Tetragonal Y4SnSiS2 from first principles

This crystal was built from Y2SiS (I41/amd) by replacing 50% of the Si by Sn in an ordered pattern.

Method
We optimised the atoms and lattice with plane-wave r2SCAN in our DFT code, keeping the symmetry. We then ran RPA@r2SCAN (VASP) on the result. For comparison we relaxed it with the hybrid HSE06 (our DFT code) and PBEsol (our DFT code).

Computing times, on virtual CPUs of a shared AMD EPYC server
Method | k-points | One run
r2SCAN (our DFT code) | 10×10×10 | 2.4 min on 1 CPU
PBEsol (our DFT code) | 10×10×10 | 70 s on 1 CPU
r2SCAN+D3(BJ) (our DFT code) | 10×10×10 | 1.7 min on 1 CPU
HSE06 (our DFT code) | 8×8×8 | 57 s on 12 CPUs
HISS (our DFT code) | 8×8×8 | 57 s on 12 CPUs
RPA@r2SCAN (VASP) | n/a | not given
One run is the wall time to compute the 8-atom cell from scratch, at fixed geometry with those k-points, plus any analysis of its bands, orbitals and charges, which differs between methods. The RPA's time for a cell covers about twenty starts of its program, on the primitive cell and several k-meshes, which count as one run.

The formation energy's elemental references include the S8 molecule. The RPA's numerical error is about 5 meV per atom in a crystal with a clear gap and 15 in one without, or at times three times that, so it doesn't resolve smaller differences. HSE06 tends to make a metal's bands too wide and its moments too large, so a GGA is often nearer to measurement. The density of states is a broadened average over interpolated bands, and can be 20% or more from the value at the Fermi level itself.

Structure
The crystal is tetragonal (I-4m2). Its primitive cell in POSCAR format:
Y4SnSiS2
1.0
-2.9155 2.9155 5.801
2.9155 -2.9155 5.801
2.9155 2.9155 -5.801
Sn Si S Y
1 1 2 4
Direct
0.25 0.75 0.5
0.5 0.5 0
0 0 0
0.75 0.25 0.5
0.749 0.749 0
0.9914 0.4914 0.5
0.5086 0.0086 0.5
0.251 0.251 0

Stability
At 0 K, PBEsol finds no imaginary vibration at the zone centre. Its r2SCAN energy of mixing from Y2SiS and Y2SnS in the I41/amd structure is +18 meV/atom. In RPA@r2SCAN (VASP), at the r2SCAN geometry, this crystal's energy of mixing from Y2SiS and Y2SnS in the I41/amd structure is 17.4 meV/atom.

Properties
Property | r2SCAN | HSE06 | PBEsol | RPA@r2SCAN
Formation energy (eV/atom) | −1.582 | −1.532 | −1.436 | −1.560
Volume per atom (Å³) | 24.65 | 24.50 | 23.54 | n/a
Bulk modulus (GPa) | 73 | 73 | 77 | n/a
Density of states within 0.4 eV of E_F (states/eV per atom) | 0.22 | 0.16 | 0.29 | n/a
Shear modulus (GPa) | 48 | 49 | 46 | n/a
Debye temperature from elasticity (K) | 361 | 361 | 349 | n/a

It has no band gap in r2SCAN. It has none in HSE06 or HISS either.